Relaxed structures: Sc3HfPd4

Films of Sc3HfPd4 with (11-20) faces were cut to different thicknesses. Each has the bulk's composition, and bare surfaces. Indices refer to the conventional cell of the ordered crystal (R-3m). On the cubic axes of the simpler crystal in which Sc and Hf aren't told apart, (11-20) is of the type {110}. The in-plane lattice was held at the bulk's, and all atoms relaxed.

The (11-20) surface of Sc3HfPd4 (R-3m), 4.6 Å film, relaxed in r2SCAN:
16
Lattice="8.1069 -0.0016 0 -2.6846 7.6237 0 0 0 15.314" pbc="T T F"
Sc 1.343 1.867 6.412
Sc 4.08 5.755 6.412
Sc -1.342 3.812 6.483
Hf 4.053 -0.001 6.605
Pd 4.08 2.804 6.71
Pd 1.342 4.818 6.71
Pd 6.686 0.963 6.771
Pd -1.263 6.66 6.771
Pd 0.079 2.848 8.543
Pd 5.343 4.774 8.543
Pd 2.684 1.006 8.604
Pd 2.738 6.616 8.604
Hf 2.711 3.811 8.709
Sc 0 0 8.831
Sc 5.422 1.943 8.902
Sc 0 5.679 8.902

The (11-20) surface of Sc3HfPd4 (R-3m), 4.6 Å film, relaxed in PBEsol:
16
Lattice="8.0355 -0.0046 0 -2.6637 7.5644 0 0 0 15.314" pbc="T T F"
Sc 1.329 1.859 6.413
Sc 4.043 5.701 6.413
Sc -1.332 3.782 6.477
Hf 4.018 -0.002 6.59
Pd 4.049 2.781 6.726
Pd 1.323 4.779 6.726
Pd 6.634 0.95 6.78
Pd -1.262 6.609 6.78
Pd 0.069 2.827 8.534
Pd 5.302 4.733 8.534
Pd 2.655 0.997 8.588
Pd 2.717 6.563 8.588
Hf 2.686 3.78 8.724
Sc 0 0 8.837
Sc 5.375 1.919 8.901
Sc -0.003 5.641 8.901

The (11-20) surface of Sc3HfPd4 (R-3m), 6.9 Å film, relaxed in r2SCAN:
24
Lattice="8.1069 -0.0016 0 -2.6846 7.6237 0 0 0 17.628" pbc="T T F"
Sc 1.351 1.889 6.423
Sc 4.072 5.733 6.423
Hf 4.053 -0.001 6.549
Sc -1.342 3.812 6.489
Pd 6.712 0.941 6.698
Pd 4.05 2.822 6.71
Pd 1.372 4.8 6.71
Pd -1.29 6.681 6.698
Sc 0 0 8.814
Pd 2.8 0.925 8.814
Sc 5.465 1.956 8.814
Pd 0.138 2.796 8.814
Hf 2.711 3.811 8.814
Pd 5.284 4.826 8.814
Sc -0.043 5.666 8.814
Pd 2.623 6.697 8.814
Pd 6.712 0.941 10.93
Pd 4.05 2.822 10.918
Pd 1.372 4.8 10.918
Pd -1.29 6.681 10.93
Hf 4.053 -0.001 11.079
Sc -1.342 3.812 11.139
Sc 1.351 1.889 11.205
Sc 4.072 5.733 11.205

The (11-20) surface of Sc3HfPd4 (R-3m), 6.9 Å film, relaxed in PBEsol:
24
Lattice="8.0355 -0.0046 0 -2.6637 7.5644 0 0 0 17.628" pbc="T T F"
Sc 1.336 1.874 6.438
Sc 4.036 5.686 6.438
Sc -1.332 3.782 6.502
Hf 4.018 -0.002 6.561
Pd 6.657 0.933 6.71
Pd 4.016 2.8 6.719
Pd 1.356 4.76 6.719
Pd -1.285 6.627 6.71
Sc 0 0 8.814
Pd 2.766 0.918 8.814
Sc 5.416 1.94 8.814
Pd 0.126 2.776 8.814
Hf 2.686 3.78 8.814
Pd 5.246 4.784 8.814
Sc -0.044 5.62 8.814
Pd 2.606 6.642 8.814
Pd 6.657 0.933 10.918
Pd 4.016 2.8 10.909
Pd 1.356 4.76 10.909
Pd -1.285 6.627 10.918
Hf 4.018 -0.002 11.067
Sc -1.332 3.782 11.126
Sc 1.336 1.874 11.19
Sc 4.036 5.686 11.19

The (11-20) surface of Sc3HfPd4 (R-3m), 9.3 Å film, relaxed in r2SCAN:
32
Lattice="8.1069 -0.0016 0 -2.6846 7.6237 0 0 0 19.942" pbc="T T F"
Sc 1.37 1.89 6.381
Sc 4.052 5.732 6.381
Hf 4.053 -0.001 6.533
Sc -1.342 3.812 6.476
Pd 6.704 0.936 6.698
Pd 4.066 2.804 6.698
Pd 1.356 4.818 6.698
Pd -1.282 6.686 6.698
Pd 0.153 2.803 8.636
Pd 5.269 4.819 8.636
Sc 0 0 8.805
Pd 2.813 0.952 8.761
Sc 5.471 1.942 8.846
Hf 2.711 3.811 8.793
Sc -0.049 5.68 8.846
Pd 2.609 6.67 8.761
Hf 4.053 -0.001 11.149
Sc 1.294 1.868 11.096
Sc -1.342 3.812 11.137
Sc 4.129 5.754 11.096
Pd 3.951 2.858 11.181
Pd 1.471 4.764 11.181
Pd 6.612 1.007 11.305
Pd -1.189 6.615 11.305
Pd 2.698 1.006 13.244
Pd 0.06 2.875 13.244
Pd 5.362 4.747 13.244
Pd 2.724 6.616 13.244
Hf 2.711 3.811 13.409
Sc 0 0 13.466
Sc 5.395 1.92 13.561
Sc 0.028 5.702 13.561

The (11-20) surface of Sc3HfPd4 (R-3m), 9.3 Å film, relaxed in PBEsol:
32
Lattice="8.0355 -0.0046 0 -2.6637 7.5644 0 0 0 19.942" pbc="T T F"
Sc 1.357 1.877 6.398
Sc 4.015 5.683 6.398
Hf 4.018 -0.002 6.538
Sc -1.332 3.782 6.483
Pd 6.651 0.925 6.72
Pd 4.03 2.783 6.721
Pd 1.342 4.777 6.721
Pd -1.279 6.635 6.72
Pd 0.139 2.785 8.627
Pd 5.233 4.775 8.627
Pd 2.78 0.944 8.749
Pd 2.592 6.615 8.749
Sc 0 0 8.823
Hf 2.686 3.78 8.815
Sc 5.425 1.925 8.856
Sc -0.053 5.634 8.856
Hf 4.018 -0.002 11.127
Sc 1.279 1.852 11.086
Sc -1.332 3.782 11.119
Sc 4.093 5.708 11.086
Pd 3.924 2.833 11.193
Pd 1.448 4.727 11.193
Pd 6.565 0.993 11.315
Pd -1.193 6.567 11.315
Pd 2.674 0.995 13.221
Pd 0.053 2.853 13.222
Pd 5.319 4.707 13.222
Pd 2.698 6.565 13.221
Hf 2.686 3.78 13.404
Sc 0 0 13.459
Sc 5.347 1.901 13.544
Sc 0.025 5.659 13.544

The (11-20) surface of Sc3HfPd4 (R-3m), 11.6 Å film, relaxed in r2SCAN:
40
Lattice="8.1069 -0.0016 0 -2.6846 7.6237 0 0 0 22.2559" pbc="T T F"
Sc 1.364 1.888 6.382
Sc 4.059 5.734 6.382
Hf 4.053 -0.001 6.541
Sc -1.342 3.812 6.468
Pd 6.7 0.939 6.681
Pd 4.057 2.807 6.685
Pd 1.365 4.815 6.685
Pd -1.277 6.683 6.681
Pd 0.138 2.819 8.664
Pd 5.284 4.803 8.664
Sc 0 0 8.791
Pd 2.795 0.959 8.77
Sc 5.46 1.948 8.825
Hf 2.711 3.811 8.783
Sc -0.038 5.674 8.825
Pd 2.627 6.663 8.77
Hf 4.053 -0.001 11.128
Pd 6.657 0.923 11.128
Sc 1.282 1.904 11.128
Pd 3.931 2.823 11.128
Sc -1.342 3.812 11.128
Pd 1.491 4.799 11.128
Sc 4.14 5.718 11.128
Pd -1.235 6.7 11.128
Sc 5.46 1.948 13.431
Sc -0.038 5.674 13.431
Sc 0 0 13.465
Pd 2.795 0.959 13.486
Hf 2.711 3.811 13.473
Pd 2.627 6.663 13.486
Pd 0.138 2.819 13.592
Pd 5.284 4.803 13.592
Pd 6.7 0.939 15.575
Pd 4.057 2.807 15.571
Pd 1.365 4.815 15.571
Pd -1.277 6.683 15.575
Hf 4.053 -0.001 15.715
Sc -1.342 3.812 15.788
Sc 1.364 1.888 15.874
Sc 4.059 5.734 15.874

The (11-20) surface of Sc3HfPd4 (R-3m), 11.6 Å film, relaxed in PBEsol:
40
Lattice="8.0355 -0.0046 0 -2.6637 7.5644 0 0 0 22.2559" pbc="T T F"
Sc 1.35 1.873 6.412
Sc 4.022 5.687 6.412
Sc -1.332 3.782 6.483
Hf 4.018 -0.002 6.563
Pd 6.647 0.931 6.713
Pd 4.023 2.787 6.716
Pd 1.349 4.773 6.716
Pd -1.275 6.629 6.713
Pd 0.116 2.802 8.671
Pd 5.255 4.758 8.671
Sc 0 0 8.813
Pd 2.76 0.949 8.781
Sc 5.412 1.929 8.843
Hf 2.686 3.78 8.806
Sc -0.04 5.63 8.843
Pd 2.612 6.61 8.781
Hf 4.018 -0.002 11.128
Pd 6.618 0.911 11.128
Sc 1.27 1.892 11.128
Pd 3.908 2.8 11.128
Sc -1.332 3.782 11.128
Pd 1.464 4.76 11.128
Sc 4.101 5.668 11.128
Pd -1.246 6.649 11.128
Sc 0 0 13.443
Sc 5.412 1.929 13.413
Sc -0.04 5.63 13.413
Pd 2.76 0.949 13.475
Hf 2.686 3.78 13.45
Pd 2.612 6.61 13.475
Pd 0.116 2.802 13.585
Pd 5.255 4.758 13.585
Pd 6.647 0.931 15.543
Pd 4.023 2.787 15.54
Pd 1.349 4.773 15.54
Pd -1.275 6.629 15.543
Hf 4.018 -0.002 15.693
Sc 1.35 1.873 15.844
Sc -1.332 3.782 15.773
Sc 4.022 5.687 15.844
